Relaxed structures: CuInCl4

Hydrostatic pressure was applied to CuInCl4. The atoms and the lattice relaxed at each pressure.

CuInCl4 (P2/m), unstable to distortion according to a learned potential, relaxed in PBE+D3(BJ) (Quantum ESPRESSO):
{"group": "P2/m", "cell": {"a": 5.766, "b": 3.717, "c": 6.389, "beta": 91.57}, "sites": [["Cl", "2m", 0.2276, 0, 0.6745], ["Cl", "2n", 0.255, 0.5, 0.1696], ["Cu", "1f", 0, 0.5, 0.5], ["In", "1a", 0, 0, 0]]}

CuInCl4 (P2/m), at 2 GPa, relaxed in PBE+D3(BJ) (Quantum ESPRESSO):
{"group": "P2/m", "cell": {"a": 5.495, "b": 3.684, "c": 6.265, "beta": 90.66}, "sites": [["Cl", "2m", 0.2435, 0, 0.6699], ["Cl", "2n", 0.2633, 0.5, 0.1724], ["Cu", "1f", 0, 0.5, 0.5], ["In", "1a", 0, 0, 0]]}

CuInCl4 (P2/m), at 4 GPa, relaxed in PBE+D3(BJ) (Quantum ESPRESSO):
{"group": "P2/m", "cell": {"a": 5.355, "b": 3.648, "c": 6.184, "beta": 90.49}, "sites": [["Cl", "2m", 0.2513, 0, 0.6675], ["Cl", "2n", 0.2689, 0.5, 0.1738], ["Cu", "1f", 0, 0.5, 0.5], ["In", "1a", 0, 0, 0]]}

CuInCl4 (P2/m), at 8 GPa, relaxed in PBE+D3(BJ) (Quantum ESPRESSO):
{"group": "P2/m", "cell": {"a": 5.197, "b": 3.585, "c": 6.06, "beta": 90.53}, "sites": [["Cl", "2m", 0.2598, 0, 0.6644], ["Cl", "2n", 0.2766, 0.5, 0.1754], ["Cu", "1f", 0, 0.5, 0.5], ["In", "1a", 0, 0, 0]]}
